Tetragonal Ba5Hf4Te13 from first principles

Ba5Hf4Te13 was modelled from Ba5Hf4S13 (I4/mmm) by replacing S by Te.

Method
The geometry is from r2SCAN (VASP, 520 eV cutoff) under symmetry constraints. Single-point runs followed with mTASK (VASP). Values from PBEsol (VASP) and the machine-learned potential MACE-MPA-0 follow a separate relaxation.

Computing times, on virtual CPUs of a shared Intel Xeon server
Method | k-points | One run
r2SCAN (VASP) | 5×5×5 | 6.3 min on 16 CPUs
PBEsol (VASP) | 5×5×5 | 4.3 min on 16 CPUs
mTASK (VASP) | 5×5×5 | 8.5 min on 12 CPUs
MACE-MPA-0 | n/a | under 1 s on 1 CPU
One run is the wall time to compute the 22-atom cell from scratch, at fixed geometry with those k-points, plus any analysis of its bands, orbitals and charges, which differs between methods.

A machine-learned potential finds that this structure, once disturbed, distorts and gains at least 25 meV per atom. Spin-orbit coupling is left out of the properties listed below, though the crystal holds Te. mTASK is a more strongly nonlocal form of the meta-GGA TASK, made for the gaps of low-dimensional materials. The density of states is a broadened average over interpolated bands, and can be 20% or more from the value at the Fermi level itself.

Structure
Tetragonal, I4/mmm (No. 139), with a = 5.610 Å, c = 51.051 Å
Te 2b (0, 0, 1/2), 4e (0, 0, 0.2761), 4e (0, 0, 0.3891), 8g (0, 1/2, 0.0541), 8g (0, 1/2, 0.1632)
Ba 2a (0, 0, 0), 4e (0, 0, 0.1038), 4e (0, 0, 0.2079)
Hf 4e (0, 0, 0.3299), 4e (0, 0, 0.4435)

Properties
Property | r2SCAN | PBEsol | MACE-MPA-0 | mTASK
Band gap (eV) | 0.00 | 0.00 | n/a | 0.22
Formation energy (eV/atom) | −1.362 | −1.124 | −1.159 | n/a
Volume per atom (Å³) | 36.51 | 34.94 | 36.38 | n/a
Density of states within 0.4 eV of E_F (states/eV per atom) | 0.14 | 0.19 | n/a | n/a

It has no band gap in r2SCAN, and the states at the Fermi level are mainly Te p.

Stability
At 0 K, MACE-MPA-0 finds it unstable, with imaginary vibration at the zone centre (down to 42i cm⁻¹).